Relaxed structures: GaAlBi2

One point defect at a time was put into GaAlBi2: Al vacancy; Ga vacancy; Bi-on-Ga antisite. The perfect cell has 32 atoms. Its lattice was held, and the atoms relaxed.

A neutral Al vacancy in GaAlBi2 (P-4m2), 32-atom cell, relaxed in PBE:
{"group": "I-42m", "cell": {"a": 12.916, "c": 12.842}, "sites": [["Al", "2a", 0, 0, 0], ["Al", "4c", 0, 0.5, 0], ["Al", "8i", 0.2459, 0.2459, 0.494], ["Bi", "8i", 0.1083, 0.1083, 0.394], ["Bi", "8i", 0.1256, 0.1256, 0.8722], ["Bi", "16j", 0.1261, 0.3729, 0.6259], ["Ga", "16j", 0.0069, 0.2444, 0.2563]]}

A neutral Ga vacancy in GaAlBi2 (P-4m2), 32-atom cell, relaxed in PBE:
{"group": "I-42m", "cell": {"a": 12.916, "c": 12.842}, "sites": [["Al", "16j", 0.006, 0.2452, 0.7551], ["Bi", "8i", 0.1082, 0.1082, 0.8914], ["Bi", "8i", 0.1257, 0.1257, 0.3725], ["Bi", "16j", 0.1262, 0.3726, 0.1259], ["Ga", "2b", 0, 0, 0.5], ["Ga", "4c", 0, 0.5, 0], ["Ga", "8i", 0.2445, 0.2445, 0.9924]]}

A neutral Bi-on-Ga antisite in GaAlBi2 (P-4m2), 32-atom cell, relaxed in PBE:
{"group": "I-42m", "cell": {"a": 12.916, "c": 12.842}, "sites": [["Al", "16j", 0.0013, 0.253, 0.2528], ["Bi", "2a", 0, 0, 0], ["Bi", "8i", 0.1234, 0.1234, 0.3746], ["Bi", "8i", 0.1385, 0.1385, 0.8626], ["Bi", "16j", 0.1238, 0.3756, 0.1242], ["Ga", "2b", 0, 0, 0.5], ["Ga", "4c", 0, 0.5, 0], ["Ga", "8i", 0.2458, 0.2458, 0.5021]]}
